Relaxed structures: Zr2TiC

In Zr2TiC, one C atom in 8 was replaced by B, N or P. All runs used one cell of 32 atoms, in which the atoms and the lattice relaxed.

Zr2TiC (P-6m2), relaxed in PBEsol:
{"group": "P-6m2", "cell": {"a": 3.144, "c": 15.564}, "sites": [["C", "2g", 0, 0, 0.2638], ["Ti", "2h", "1/3", "2/3", 0.3341], ["Zr", "1c", "1/3", "2/3", 0], ["Zr", "1f", "2/3", "1/3", 0.5], ["Zr", "2i", "2/3", "1/3", 0.1762]]}

B substituting for C in Zr2TiC (P-6m2), 1 in 8, relaxed in r2SCAN:
{"group": "P3m1", "cell": {"a": 6.389, "c": 15.705}, "sites": [["B", "1a", 0, 0, 0.7334], ["C", "1a", 0, 0, 0.2635], ["C", "3d", 0.0005, 0.5003, 0.7371], ["C", "3d", 0.5001, 0.0002, 0.2634], ["Ti", "1b", "1/3", "2/3", 0.3332], ["Ti", "1b", "1/3", "2/3", 0.6683], ["Ti", "3d", 0.3328, 0.1664, 0.333], ["Ti", "3d", 0.3461, 0.1731, 0.6654], ["Zr", "1b", "1/3", "2/3", 0.001], ["Zr", "1c", "2/3", "1/3", 0.176], ["Zr", "1c", "2/3", "1/3", 0.5001], ["Zr", "1c", "2/3", "1/3", 0.8239], ["Zr", "3d", 0.1667, 0.3335, 0.1761], ["Zr", "3d", 0.1683, 0.3366, 0.825], ["Zr", "3d", 0.1684, 0.3368, 0.4996], ["Zr", "3d", 0.3342, 0.1671, 0.0007]]}

B substituting for C in Zr2TiC (P-6m2), 1 in 8, relaxed in PBEsol:
{"group": "P3m1", "cell": {"a": 6.311, "c": 15.552}, "sites": [["B", "1a", 0, 0, 0.7334], ["C", "1a", 0, 0, 0.2639], ["C", "3d", 0.0005, 0.5002, 0.7366], ["C", "3d", 0.5001, 0.0001, 0.2639], ["Ti", "1b", "1/3", "2/3", 0.3343], ["Ti", "1b", "1/3", "2/3", 0.6671], ["Ti", "3d", 0.3328, 0.1664, 0.3341], ["Ti", "3d", 0.3455, 0.1727, 0.664], ["Zr", "1b", "1/3", "2/3", 0.0011], ["Zr", "1c", "2/3", "1/3", 0.1763], ["Zr", "1c", "2/3", "1/3", 0.4996], ["Zr", "1c", "2/3", "1/3", 0.8234], ["Zr", "3d", 0.1667, 0.3334, 0.1765], ["Zr", "3d", 0.1681, 0.3363, 0.4997], ["Zr", "3d", 0.1684, 0.3368, 0.8248], ["Zr", "3d", 0.3343, 0.1672, 0.0006]]}

N substituting for C in Zr2TiC (P-6m2), 1 in 8, relaxed in r2SCAN:
{"group": "P3m1", "cell": {"a": 6.352, "c": 15.691}, "sites": [["C", "1a", 0, 0, 0.2634], ["C", "3d", 0, 0.5, 0.2635], ["C", "3d", 0.5002, 0.0004, 0.7365], ["N", "1a", 0, 0, 0.7371], ["Ti", "1b", "1/3", "2/3", 0.333], ["Ti", "1b", "1/3", "2/3", 0.6659], ["Ti", "3d", 0.3305, 0.1653, 0.6674], ["Ti", "3d", 0.3334, 0.1667, 0.3331], ["Zr", "1b", "1/3", "2/3", 0.9985], ["Zr", "1c", "2/3", "1/3", 0.1758], ["Zr", "1c", "2/3", "1/3", 0.5009], ["Zr", "1c", "2/3", "1/3", 0.825], ["Zr", "3d", 0.1659, 0.3318, 0.501], ["Zr", "3d", 0.1665, 0.333, 0.8238], ["Zr", "3d", 0.1666, 0.3333, 0.1757], ["Zr", "3d", 0.3324, 0.1662, 0.9992]]}

N substituting for C in Zr2TiC (P-6m2), 1 in 8, relaxed in PBEsol:
{"group": "P3m1", "cell": {"a": 6.277, "c": 15.535}, "sites": [["C", "1a", 0, 0, 0.2639], ["C", "3d", 0, 0.5, 0.2639], ["C", "3d", 0.5002, 0.0004, 0.7361], ["N", "1a", 0, 0, 0.7365], ["Ti", "1b", "1/3", "2/3", 0.3342], ["Ti", "1b", "1/3", "2/3", 0.6648], ["Ti", "3d", 0.3304, 0.1652, 0.6664], ["Ti", "3d", 0.3334, 0.1667, 0.3343], ["Zr", "1b", "1/3", "2/3", 0.9985], ["Zr", "1c", "2/3", "1/3", 0.1761], ["Zr", "1c", "2/3", "1/3", 0.5007], ["Zr", "1c", "2/3", "1/3", 0.8247], ["Zr", "3d", 0.166, 0.3319, 0.5008], ["Zr", "3d", 0.1664, 0.3327, 0.8234], ["Zr", "3d", 0.1666, 0.3333, 0.176], ["Zr", "3d", 0.3324, 0.1662, 0.9993]]}

P substituting for C in Zr2TiC (P-6m2), 1 in 8, relaxed in r2SCAN:
{"group": "P3m1", "cell": {"a": 6.441, "c": 15.696}, "sites": [["C", "1a", 0, 0, 0.2636], ["C", "3d", 0.0002, 0.5001, 0.7386], ["C", "3d", 0.5, 0.0001, 0.2631], ["P", "1a", 0, 0, 0.7288], ["Ti", "1b", "1/3", "2/3", 0.3327], ["Ti", "1b", "1/3", "2/3", 0.6686], ["Ti", "3d", 0.3329, 0.1664, 0.332], ["Ti", "3d", 0.369, 0.1845, 0.6614], ["Zr", "1b", "1/3", "2/3", 0.0014], ["Zr", "1c", "2/3", "1/3", 0.176], ["Zr", "1c", "2/3", "1/3", 0.4972], ["Zr", "1c", "2/3", "1/3", 0.8258], ["Zr", "3d", 0.1666, 0.3331, 0.1765], ["Zr", "3d", 0.1713, 0.3426, 0.5008], ["Zr", "3d", 0.1727, 0.3454, 0.829], ["Zr", "3d", 0.334, 0.167, 0.0007]]}

P substituting for C in Zr2TiC (P-6m2), 1 in 8, relaxed in PBEsol:
{"group": "P3m1", "cell": {"a": 6.363, "c": 15.537}, "sites": [["C", "1a", 0, 0, 0.2637], ["C", "3d", 0.0005, 0.5002, 0.7382], ["C", "3d", 0.5, 0.0001, 0.2635], ["P", "1a", 0, 0, 0.7285], ["Ti", "1b", "1/3", "2/3", 0.3339], ["Ti", "1b", "1/3", "2/3", 0.6677], ["Ti", "3d", 0.3323, 0.1661, 0.3331], ["Ti", "3d", 0.3688, 0.1844, 0.6601], ["Zr", "1b", "1/3", "2/3", 0.0017], ["Zr", "1c", "2/3", "1/3", 0.1762], ["Zr", "1c", "2/3", "1/3", 0.4965], ["Zr", "1c", "2/3", "1/3", 0.8254], ["Zr", "3d", 0.1666, 0.3331, 0.1767], ["Zr", "3d", 0.1705, 0.3411, 0.5009], ["Zr", "3d", 0.1728, 0.3456, 0.829], ["Zr", "3d", 0.334, 0.167, 0.0007]]}
